Computed properties of Na2LiAc3Sb3H3 (R32)

Na2LiAc3Sb3H3 was derived from LiAcSbH (P3m1) by replacing 66.7% of the Li by Na in an ordered pattern.

The geometry is from PBEsol (our DFT code, 590 eV cutoff) under symmetry constraints. Single-point runs followed with the hybrid HSE06 (our DFT code). Values from r2SCAN (our DFT code) follow a separate relaxation.

Computing times, on virtual CPUs of a shared AMD EPYC server
Method | k-points | One run
PBEsol (our DFT code) | 5×5×5 | 1.7 min on 1 CPU
r2SCAN (our DFT code) | 5×5×5 | 60 s on 1 CPU
HSE06 (our DFT code) | 3×3×3 | 1.8 min on 2 CPUs
M05 (VASP) | 3×3×3 | not given
One run is the wall time to compute the 12-atom cell from scratch, at fixed geometry with those k-points, plus any analysis of its bands, orbitals and charges, which differs between methods.

Spin-orbit coupling is left out of the properties listed below, though the crystal holds Ac and Sb.

The crystal is trigonal (R32). Its primitive cell in fractional coordinates:
a, b, c = 6.551, 6.551, 6.551 Å; α, β, γ = 77.26°, 77.26°, 77.26°
H 0.1614 0.1614 0.1614
H 0.4833 0.4833 0.4833
H 0.8224 0.8224 0.8224
Na 0.9887 0.9887 0.9887
Na 0.656 0.656 0.656
Li 0.3224 0.3224 0.3224
Sb 0.6413 0.3224 0.0034
Sb 0.0034 0.6413 0.3224
Sb 0.3224 0.0034 0.6413
Ac 0.1581 0.4866 0.8224
Ac 0.4866 0.8224 0.1581
Ac 0.8224 0.1581 0.4866

Band gap (eV): PBEsol gives 0.73, HSE06 gives 1.29, r2SCAN gives 1.29
Formation energy (eV/atom): PBEsol gives −0.754, r2SCAN gives −0.909
Volume per atom (Å³): PBEsol gives 21.93, r2SCAN gives 22.87
Bulk modulus (GPa): PBEsol gives 53, r2SCAN gives 51

In PBEsol the gap is direct in this ordered cell; the valence edge is mainly Sb p; the conduction edge is mainly Ac d. M05 typically makes a semiconductor's gap 0.8 eV too wide. The hybrid M05 in the program VASP disagrees on the band gap, giving 1.63 eV.

At 0 K, PBEsol finds no imaginary vibration at the zone centre, though r2SCAN finds it unstable, with imaginary vibration at the zone centre (down to 51i cm⁻¹).